Relaxed structures: Fe2Co3PdNi2

In Fe2Co3PdNi2, every Pd atom was replaced by Mn or Pt. Each began in the structure of Fe2Co3PdNi2, and the atoms and the lattice relaxed within its symmetry.

Fe2Co3PdNi2 (Cmmm), spin-polarized, relaxed in LDA:
{"group": "Cmmm", "cell": {"a": 7.037, "b": 7.091, "c": 3.463}, "sites": [["Co", "2b", 0, 0.5, 0], ["Co", "4j", 0, 0.2597, 0.5], ["Fe", "4e", 0.25, 0.25, 0], ["Ni", "4h", 0.2441, 0.5, 0.5], ["Pd", "2a", 0, 0, 0]]}

Fe2Co3PdNi2 (Cmmm), spin-polarized, relaxed in r2SCAN:
{"group": "Cmmm", "cell": {"a": 7.375, "b": 7.401, "c": 3.397}, "sites": [["Co", "2b", 0, 0.5, 0], ["Co", "4j", 0, 0.2584, 0.5], ["Fe", "4e", 0.25, 0.25, 0], ["Ni", "4h", 0.2441, 0.5, 0.5], ["Pd", "2a", 0, 0, 0]]}

Fe2Co3MnNi2 (Cmmm), spin-polarized, not the ground state, relaxed in LDA (doubtful):
{"group": "Cmmm", "cell": {"a": 6.815, "b": 6.902, "c": 3.434}, "sites": [["Co", "2b", 0, 0.5, 0], ["Co", "4j", 0, 0.2481, 0.5], ["Fe", "4e", 0.25, 0.25, 0], ["Mn", "2a", 0, 0, 0], ["Ni", "4h", 0.2493, 0, 0.5]]}

Fe2Co3PtNi2 (Cmmm), spin-polarized, relaxed in LDA (doubtful):
{"group": "Cmmm", "cell": {"a": 7.055, "b": 7.09, "c": 3.483}, "sites": [["Co", "2b", 0, 0.5, 0], ["Co", "4j", 0, 0.2599, 0.5], ["Fe", "4e", 0.25, 0.25, 0], ["Ni", "4h", 0.2432, 0.5, 0.5], ["Pt", "2a", 0, 0, 0]]}
